Relaxed structures: CdGe2O5

In CdGe2O5, every Cd atom was replaced by Cu, Zn or Hg. Each began in the structure of CdGe2O5, and the atoms and the lattice relaxed within its symmetry.

CdGe2O5 (P-1), relaxed in r2SCAN (VASP):
{"group": "P-1", "cell": {"a": 5.36, "b": 5.55, "c": 6.933, "alpha": 105.36, "beta": 101.97, "gamma": 107.01}, "sites": [["Cd", "2i", 0.3391, 0.6893, 0.2323], ["Ge", "1a", 0, 0, 0], ["Ge", "1b", 0, 0, 0.5], ["Ge", "2i", 0.3133, 0.6804, 0.749], ["O", "2i", 0.0641, 0.6769, 0.8801], ["O", "2i", 0.0846, 0.9444, 0.2512], ["O", "2i", 0.2759, 0.355, 0.6], ["O", "2i", 0.2907, 0.8741, 0.5878], ["O", "2i", 0.3772, 0.2199, 0.05]]}

CdGe2O5 (P-1), relaxed in PBEsol (VASP):
{"group": "P-1", "cell": {"a": 5.343, "b": 5.563, "c": 6.938, "alpha": 105.43, "beta": 101.73, "gamma": 107.28}, "sites": [["Cd", "2i", 0.3409, 0.6924, 0.2306], ["Ge", "1a", 0, 0, 0], ["Ge", "1b", 0, 0, 0.5], ["Ge", "2i", 0.3133, 0.6811, 0.7503], ["O", "2i", 0.0582, 0.6734, 0.8789], ["O", "2i", 0.0908, 0.9482, 0.2525], ["O", "2i", 0.2813, 0.3556, 0.6038], ["O", "2i", 0.2892, 0.8706, 0.5855], ["O", "2i", 0.3795, 0.2156, 0.0433]]}

CuGe2O5 (P-1), spin-polarized, relaxed in PBEsol (VASP):
{"group": "P-1", "cell": {"a": 5.145, "b": 5.345, "c": 7.019, "alpha": 104.64, "beta": 101.56, "gamma": 110.71}, "sites": [["Cu", "2i", 0.3575, 0.7352, 0.2803], ["Ge", "1a", 0, 0, 0], ["Ge", "1b", 0, 0, 0.5], ["Ge", "2i", 0.3094, 0.6862, 0.7729], ["O", "2i", 0.0122, 0.3643, 0.1554], ["O", "2i", 0.1189, 0.9445, 0.2559], ["O", "2i", 0.2932, 0.8791, 0.599], ["O", "2i", 0.3163, 0.3687, 0.6223], ["O", "2i", 0.384, 0.183, 0.0075]]}

ZnGe2O5 (P-1), relaxed in PBEsol (VASP):
{"group": "P-1", "cell": {"a": 5.146, "b": 5.439, "c": 6.889, "alpha": 105.37, "beta": 100.36, "gamma": 109.64}, "sites": [["Ge", "1a", 0, 0, 0], ["Ge", "1b", 0, 0, 0.5], ["Ge", "2i", 0.3158, 0.6847, 0.7684], ["O", "2i", 0.0051, 0.6466, 0.8548], ["O", "2i", 0.124, 0.9571, 0.2571], ["O", "2i", 0.2773, 0.8495, 0.5793], ["O", "2i", 0.3153, 0.3588, 0.6291], ["O", "2i", 0.3864, 0.1866, 0.0071], ["Zn", "2i", 0.3418, 0.718, 0.278]]}

HgGe2O5 (P-1), relaxed in PBEsol (VASP):
{"group": "P-1", "cell": {"a": 5.462, "b": 5.559, "c": 7.093, "alpha": 105.46, "beta": 104.49, "gamma": 104.72}, "sites": [["Ge", "1a", 0, 0, 0], ["Ge", "1b", 0, 0, 0.5], ["Ge", "2i", 0.3161, 0.6856, 0.7614], ["Hg", "2i", 0.3351, 0.6888, 0.2455], ["O", "2i", 0.076, 0.6832, 0.8888], ["O", "2i", 0.0924, 0.9534, 0.2581], ["O", "2i", 0.2721, 0.8595, 0.5892], ["O", "2i", 0.2767, 0.3539, 0.6173], ["O", "2i", 0.3633, 0.2115, 0.0521]]}

CuGe2O5 (P-1), held on the lattice of CdGe2O5, spin-polarized, relaxed in r2SCAN (VASP):
{"group": "P-1", "cell": {"a": 5.361, "b": 5.55, "c": 6.934, "alpha": 105.35, "beta": 101.99, "gamma": 107.0}, "sites": [["Cu", "2i", 0.3563, 0.7427, 0.2902], ["Ge", "1a", 0, 0, 0], ["Ge", "1b", 0, 0, 0.5], ["Ge", "2i", 0.3166, 0.6768, 0.7684], ["O", "2i", 0.0211, 0.6576, 0.8508], ["O", "2i", 0.1068, 0.9329, 0.2565], ["O", "2i", 0.2872, 0.8645, 0.5929], ["O", "2i", 0.3114, 0.3517, 0.6276], ["O", "2i", 0.3709, 0.185, 0.0295]]}

CuGe2O5 (P-1), held on the lattice of CdGe2O5, spin-polarized, relaxed in PBEsol (VASP):
{"group": "P-1", "cell": {"a": 5.343, "b": 5.563, "c": 6.938, "alpha": 105.43, "beta": 101.73, "gamma": 107.28}, "sites": [["Cu", "2i", 0.358, 0.741, 0.2908], ["Ge", "1a", 0, 0, 0], ["Ge", "1b", 0, 0, 0.5], ["Ge", "2i", 0.3172, 0.68, 0.77], ["O", "2i", 0.014, 0.654, 0.8471], ["O", "2i", 0.1099, 0.9326, 0.2567], ["O", "2i", 0.2926, 0.8713, 0.5955], ["O", "2i", 0.3132, 0.3553, 0.6276], ["O", "2i", 0.3714, 0.1817, 0.0246]]}
